Relaxed structures: Co2PtNi2Al3

One point defect at a time was put into Co2PtNi2Al3: Al vacancy (14-fold site); Co-on-Al antisite (8-fold site). The perfect cell has 32 atoms. Its lattice was held, and the atoms relaxed.

Co2PtNi2Al3 (Cmmm), relaxed in PBEsol:
{"group": "Cmmm", "cell": {"a": 8.206, "b": 8.252, "c": 2.798}, "sites": [["Al", "2b", 0, 0.5, 0], ["Al", "4e", 0.25, 0.25, 0], ["Co", "4j", 0, 0.2592, 0.5], ["Ni", "4h", 0.2374, 0.5, 0.5], ["Pt", "2a", 0, 0, 0]]}

A neutral Al vacancy (14-fold site) in Co2PtNi2Al3 (Cmmm), 32-atom cell, relaxed in PBEsol:
{"group": "C2/m", "cell": {"a": 11.637, "b": 11.193, "c": 8.206, "beta": 134.84}, "sites": [["Al", "2a", 0, 0, 0], ["Al", "2b", 0, 0.5, 0], ["Al", "2d", 0, 0.5, 0.5], ["Al", "4f", 0.25, 0.25, 0.5], ["Al", "4g", 0, 0.2498, 0], ["Al", "4h", 0, 0.2449, 0.5], ["Al", "4i", 0.2481, 0, 0.5003], ["Co", "8j", 0.0074, 0.123, 0.2571], ["Co", "8j", 0.009, 0.3752, 0.2598], ["Ni", "8j", 0.2476, 0.3746, 0.7335], ["Ni", "8j", 0.2477, 0.1224, 0.7373], ["Pt", "4e", 0.25, 0.25, 0], ["Pt", "4i", 0.2489, 0, 0.001]]}

A neutral Co-on-Al antisite (8-fold site) in Co2PtNi2Al3 (Cmmm), 32-atom cell, spin-polarized, relaxed in PBEsol:
{"group": "Immm", "cell": {"a": 8.206, "b": 8.252, "c": 11.193}, "sites": [["Al", "2d", 0, 0.5, 0], ["Al", "4j", 0, 0.5, 0.2514], ["Al", "8k", 0.25, 0.25, 0.25], ["Al", "8n", 0.2498, 0.253, 0.5], ["Co", "2b", 0, 0.5, 0.5], ["Co", "8l", 0, 0.2599, 0.1247], ["Co", "8l", 0, 0.2617, 0.3766], ["Ni", "8m", 0.2365, 0.5, 0.1245], ["Ni", "8m", 0.2378, 0.5, 0.3745], ["Pt", "2a", 0, 0, 0], ["Pt", "2c", 0, 0, 0.5], ["Pt", "4i", 0, 0, 0.2509]]}
